In5As2Sb3 (C2/m)

The starting structure is that of InSb (Fm-3m), with 2/5 of the Sb replaced by As in one ordered arrangement.

Method
The geometry is from PBEsol (our DFT code, 420 eV cutoff) under symmetry constraints. Single-point runs followed with the hybrid HSE06 (our DFT code) and the hybrid HSE12s (our DFT code). Values from the machine-learned potential MACE-MPA-0 follow a separate relaxation.

Computing times, on virtual CPUs of a shared AMD EPYC server
Method | k-points | One run
PBEsol (our DFT code) | 8×8×8 | 1.8 min on 2 CPUs
TM (VASP) | 8×8×8 | not given
r2SCAN (VASP) | 8×8×8 | not given
HSE12s (our DFT code) | 8×8×8 | 1.9 min on 16 CPUs
HSE06 (our DFT code) | 8×8×8 | 86 s on 16 CPUs
MACE-MPA-0 | n/a | under 1 s on 1 CPU
One run is the wall time to compute the 10-atom cell from scratch, at fixed geometry with those k-points, plus any analysis of its bands, orbitals and charges, which differs between methods.

HSE06 tends to make a metal's bands too wide and its moments too large, so a GGA is often nearer to measurement. HSE12s tends to make a metal's bands too wide and its moments too large, so a GGA is often nearer to measurement. HSE12s is a refit of the screened hybrid HSE06, with more exact exchange of half the range. The density of states is a broadened average over interpolated bands, and can be 20% or more from the value at the Fermi level itself.

Structure
Monoclinic, C2/m (No. 12), with a = 13.843 Å, b = 4.104 Å, c = 10.431 Å, β = 120.7°
As 4i (0.4014, 0, 0.0939)
In 2a (0, 0, 0), 4i (0.8071, 0, 0.1778), 4i (0.5939, 0, 0.3824)
Sb 2c (0, 0, 1/2), 4i (0.2073, 0, 0.2969)

Properties
Formation energy (eV/atom): PBEsol gives −0.014, MACE-MPA-0 gives −0.011
Volume per atom (Å³): PBEsol gives 25.49, MACE-MPA-0 gives 26.56
Bulk modulus (GPa): MACE-MPA-0 gives 50
Density of states at E_F (states/eV per atom): PBEsol gives 0.55, HSE06 gives 0.46, HSE12s gives 0.46
Highest phonon at Γ (cm⁻¹): PBEsol gives 144, MACE-MPA-0 gives 129

It has no band gap in PBEsol. It has none in HSE12s or HSE06 either.

Stability
At 0 K, PBEsol finds no imaginary vibration at the zone centre, though MACE-MPA-0 finds a vibration that is very soft or unstable.